Relaxed structures: K2PbSSe

Films of K2PbSSe with (010) faces were cut to different thicknesses. Each has the bulk's composition, and bare surfaces. Indices refer to the conventional cell of the ordered crystal (P21/m). The in-plane lattice was held at the bulk's, and all atoms relaxed.

K2PbSSe (P21/m), relaxed in PBEsol:
{"group": "P2_1/m", "cell": {"a": 9.032, "b": 4.308, "c": 9.357, "beta": 103.15}, "sites": [["K", "2e", 0.137, 0.75, 0.3982], ["K", "2e", 0.2971, 0.75, 0.901], ["Pb", "2e", 0.4897, 0.25, 0.6387], ["S", "2e", 0.2104, 0.25, 0.6553], ["Se", "2e", 0.3632, 0.25, 0.1806]]}

The (010) surface of K2PbSSe (P21/m), 4.3 Å film, relaxed in HSE06:
10
Lattice="9.5747 -0.0426 0 -2.1354 8.8589 0 0 0 15.1538" pbc="T T F"
Pb 4.049 3.748 5.765
S 5.285 1.561 6.038
K 3.562 7.461 6.398
K 7.903 2.85 6.684
Se 1.741 3.55 7.577
Se 5.698 5.266 7.577
K -0.464 5.967 8.47
K 3.878 1.355 8.756
S 2.154 7.255 9.116
Pb 3.391 5.068 9.388

The (010) surface of K2PbSSe (P21/m), 4.3 Å film, relaxed in PBEsol:
10
Lattice="9.3571 -0.0003 0 -2.0484 8.7949 0 0 0 15.1538" pbc="T T F"
Pb 3.958 3.741 5.778
S 5.18 1.544 6.051
K 3.506 7.407 6.405
K 7.762 2.858 6.679
Se 1.679 3.547 7.586
Se 5.629 5.248 7.567
K -0.454 5.936 8.474
K 3.803 1.387 8.748
S 2.129 7.251 9.103
Pb 3.351 5.053 9.376

The (010) surface of K2PbSSe (P21/m), 4.3 Å film, relaxed in r2SCAN:
10
Lattice="9.4908 0.0006 0 -2.0769 8.8285 0 0 0 15.1538" pbc="T T F"
Pb 4.052 3.752 5.747
S 5.263 1.546 6.024
K 3.513 7.399 6.382
K 7.898 2.851 6.672
Se 1.727 3.588 7.547
Se 5.687 5.241 7.607
K -0.484 5.978 8.482
K 3.901 1.43 8.772
S 2.151 7.283 9.13
Pb 3.362 5.077 9.406

The (010) surface of K2PbSSe (P21/m), 6.5 Å film, relaxed in HSE06:
15
Lattice="9.5747 -0.0426 0 -2.1354 8.8589 0 0 0 17.3074" pbc="T T F"
K 2.2 7.771 5.687
Pb 5.467 4.003 6.021
S 5.562 1.502 6.156
Se 2.7 4.504 6.502
K -0.44 5.251 6.842
K 7.253 1.294 8.654
K 3.491 1.848 8.654
Se 6.57 4.515 8.654
Pb 3.256 6.18 8.654
S 0.862 7.385 8.654
K -0.44 5.251 10.466
Se 2.7 4.504 10.805
S 5.562 1.502 11.151
Pb 5.467 4.003 11.287
K 2.2 7.771 11.62

The (010) surface of K2PbSSe (P21/m), 6.5 Å film, relaxed in PBEsol:
15
Lattice="9.3571 -0.0003 0 -2.0484 8.7949 0 0 0 17.3074" pbc="T T F"
K 2.211 7.719 5.747
Pb 5.359 3.98 6.028
S 5.496 1.481 6.199
Se 2.604 4.454 6.505
K -0.461 5.287 6.846
K 7.196 1.374 8.654
K 3.438 1.85 8.654
Se 6.4 4.547 8.654
Pb 3.219 6.108 8.654
S 0.842 7.377 8.654
K -0.461 5.287 10.461
Se 2.604 4.454 10.802
S 5.496 1.481 11.109
Pb 5.359 3.98 11.28
K 2.211 7.719 11.561

The (010) surface of K2PbSSe (P21/m), 6.5 Å film, relaxed in r2SCAN:
15
Lattice="9.4908 0.0006 0 -2.0769 8.8285 0 0 0 17.3074" pbc="T T F"
K 2.188 7.763 5.685
Pb 5.456 4.005 6.014
S 5.546 1.498 6.16
Se 2.689 4.509 6.507
K -0.437 5.257 6.833
K 7.253 1.282 8.654
K 3.487 1.885 8.654
Se 6.535 4.515 8.654
Pb 3.251 6.206 8.654
S 0.846 7.409 8.654
K -0.437 5.257 10.474
Se 2.689 4.509 10.8
S 5.546 1.498 11.148
Pb 5.456 4.005 11.293
K 2.188 7.763 11.623

The (010) surface of K2PbSSe (P21/m), 8.6 Å film, relaxed in HSE06:
20
Lattice="9.5747 -0.0426 0 -2.1354 8.8589 0 0 0 19.4611" pbc="T T F"
Pb 3.427 4.151 5.894
K 1.816 8.578 6.205
S 5.079 2.538 7.085
Se 0.826 3.613 7.064
K 7.321 5.22 7.287
Se 4.011 6.561 7.331
K 7.895 1.157 7.829
S -0.18 7.498 8.413
Pb 1.646 5.684 8.872
K 2.655 1.731 8.977
K 4.785 7.085 10.484
Pb 5.794 3.132 10.589
S 7.619 1.318 11.048
K -0.456 7.659 11.632
Se 3.429 2.256 12.131
K 0.118 3.596 12.174
Se 6.614 5.203 12.397
S 2.36 6.279 12.376
K 5.624 0.238 13.256
Pb 4.012 4.666 13.567

The (010) surface of K2PbSSe (P21/m), 8.6 Å film, relaxed in PBEsol:
20
Lattice="9.3571 -0.0003 0 -2.0484 8.7949 0 0 0 19.4611" pbc="T T F"
Pb 3.38 4.144 6.065
K 1.766 8.727 6.325
Se 0.792 3.624 7.185
K 7.186 5.229 7.347
Se 3.952 6.652 7.258
S 5.053 2.614 7.41
K 7.942 1.075 7.873
S -0.309 7.616 8.413
Pb 1.591 5.845 8.898
K 2.523 1.798 9.124
K 4.786 6.997 10.337
Pb 5.718 2.95 10.563
S 7.617 1.179 11.048
K -0.634 7.719 11.588
K 0.122 3.566 12.114
S 2.256 6.18 12.052
Se 3.357 2.142 12.203
Se 6.517 5.17 12.276
K 5.542 0.067 13.136
Pb 3.928 4.65 13.396

The (010) surface of K2PbSSe (P21/m), 8.6 Å film, relaxed in r2SCAN:
20
Lattice="9.4908 0.0006 0 -2.0769 8.8285 0 0 0 19.4611" pbc="T T F"
Pb 3.422 4.106 5.933
K 1.783 8.561 6.236
Se 0.819 3.57 7.079
S 5.078 2.505 7.174
K 7.262 5.169 7.335
Se 3.988 6.541 7.344
K 7.929 1.098 7.809
S -0.218 7.485 8.444
Pb 1.629 5.674 8.916
K 2.623 1.721 9.02
K 4.791 7.108 10.441
Pb 5.785 3.155 10.545
S 7.632 1.344 11.017
K -0.515 7.731 11.652
Se 3.426 2.288 12.117
K 0.152 3.66 12.126
S 2.336 6.324 12.287
Se 6.595 5.259 12.383
K 5.631 0.268 13.225
Pb 3.992 4.723 13.528

The (010) surface of K2PbSSe (P21/m), 10.8 Å film, relaxed in HSE06:
25
Lattice="9.5747 -0.0426 0 -2.1354 8.8589 0 0 0 21.6148" pbc="T T F"
Pb 5.127 3.783 5.779
S 5.887 1.472 6.403
Se 2.279 3.826 6.469
K -0.415 5.757 6.492
K 3.769 7.278 6.46
Se 6.222 5.367 7.954
K 3.471 1.364 8.33
K 7.711 2.51 8.612
S 1.345 7.111 8.584
Pb 2.45 4.797 9.019
S 5.459 2.192 10.807
Se 0.593 3.464 10.807
Pb 5.29 4.726 10.807
K -0.768 6.438 10.807
K 3.346 8.011 10.807
Pb 2.45 4.797 12.596
K 7.711 2.51 13.003
S 1.345 7.111 13.03
K 3.471 1.364 13.284
Se 6.222 5.367 13.661
Se 2.279 3.826 15.146
K -0.415 5.757 15.123
S 5.887 1.472 15.212
K 3.769 7.278 15.155
Pb 5.127 3.783 15.835

The (010) surface of K2PbSSe (P21/m), 10.8 Å film, relaxed in PBEsol:
25
Lattice="9.3571 -0.0003 0 -2.0484 8.7949 0 0 0 21.6148" pbc="T T F"
Pb 5.039 3.766 5.823
S 5.773 1.45 6.467
Se 2.229 3.824 6.477
K -0.391 5.754 6.53
K 3.704 7.23 6.504
Se 6.1 5.359 7.997
K 3.378 1.394 8.378
K 7.568 2.525 8.634
S 1.329 7.107 8.616
Pb 2.431 4.785 9.035
S 5.352 2.176 10.807
Se 0.592 3.432 10.807
Pb 5.202 4.72 10.807
K -0.751 6.385 10.807
K 3.343 7.965 10.807
Pb 2.431 4.785 12.58
K 7.568 2.525 12.981
S 1.329 7.107 12.999
K 3.378 1.394 13.237
Se 6.1 5.359 13.618
S 5.773 1.45 15.148
Se 2.229 3.824 15.138
K -0.391 5.754 15.085
K 3.704 7.23 15.111
Pb 5.039 3.766 15.792

The (010) surface of K2PbSSe (P21/m), 10.8 Å film, relaxed in r2SCAN:
25
Lattice="9.4908 0.0006 0 -2.0769 8.8285 0 0 0 21.6148" pbc="T T F"
Pb 5.115 3.788 5.785
S 5.838 1.469 6.433
Se 2.267 3.846 6.447
K -0.397 5.784 6.47
K 3.753 7.249 6.46
Se 6.208 5.39 7.973
K 3.419 1.401 8.375
K 7.699 2.526 8.609
S 1.341 7.126 8.602
Pb 2.45 4.805 9.016
S 5.447 2.19 10.807
Se 0.607 3.426 10.807
Pb 5.274 4.731 10.807
K -0.788 6.408 10.807
K 3.399 7.982 10.807
Pb 2.45 4.805 12.599
K 7.699 2.526 13.005
S 1.341 7.126 13.013
K 3.419 1.401 13.239
Se 6.208 5.39 13.642
K -0.397 5.784 15.145
S 5.838 1.469 15.182
Se 2.267 3.846 15.167
K 3.753 7.249 15.155
Pb 5.115 3.788 15.829
